Crystal record: LiBiS (P21/m)

This crystal was modelled from LiSbS (P21/m) by replacing Sb by Bi.

Our DFT code relaxed the cell in r2SCAN+rVV10, with our DFT code's soft PAW datasets, plane waves to 500 eV, Gaussian smearing of 0.02 eV. A copy was also relaxed with rVV10 (our DFT code), LDA (GPAW) and vdW-DF3-opt2 (Quantum ESPRESSO).

Computing times, on virtual CPUs of a shared AMD EPYC server
Method | k-points | One run
r2SCAN+rVV10 (our DFT code) | 6×6×4 | 39 s on 1 CPU
rVV10 (our DFT code) | 6×6×4 | 27 s on 1 CPU
LDA (GPAW) | 6×6×4 | not given
vdW-DF3-opt2 (Quantum ESPRESSO) | 6×6×4 | not given
rSCAN (GPAW) | 6×6×4 | not given
One run is the wall time to compute the 6-atom cell from scratch, at fixed geometry with those k-points, plus any analysis of its bands, orbitals and charges, which differs between methods.

The formation energy's elemental references include the S8 molecule. vdW-DF3-opt2 is a nonlocal van der Waals functional of the third generation, whose exchange and kernel were fitted together to molecular dimers.

Monoclinic, P21/m (No. 11), with a = 4.576 Å, b = 4.528 Å, c = 7.042 Å, β = 90.6°
Li 2e (0.247, 1/4, 0.999)
S 2e (0.255, 3/4, 0.143)
Bi 2e (0.226, 3/4, 0.504)

Li has 4 S at 2.48 to 2.50 Å.

Property | Method and value
Formation energy (eV/atom) | r2SCAN+rVV10 gives −0.840, rVV10 gives −0.801, LDA gives −0.765, vdW-DF3-opt2 gives −0.791
Volume per atom (Å³) | r2SCAN+rVV10 gives 24.32, rVV10 gives 25.23, LDA gives 23.13, vdW-DF3-opt2 gives 24.31
Bulk modulus (GPa) | rVV10 gives 25, vdW-DF3-opt2 gives 25
Shear modulus (GPa) | rVV10 gives 14, vdW-DF3-opt2 gives 14
Debye temperature from elasticity (K) | rVV10 gives 181, vdW-DF3-opt2 gives 181
Highest TO phonon at Γ (cm⁻¹) | r2SCAN+rVV10 gives 367, rVV10 gives 346, vdW-DF3-opt2 gives 366

It has no band gap in r2SCAN+rVV10.

At 0 K, r2SCAN+rVV10 finds no imaginary vibration at the zone centre.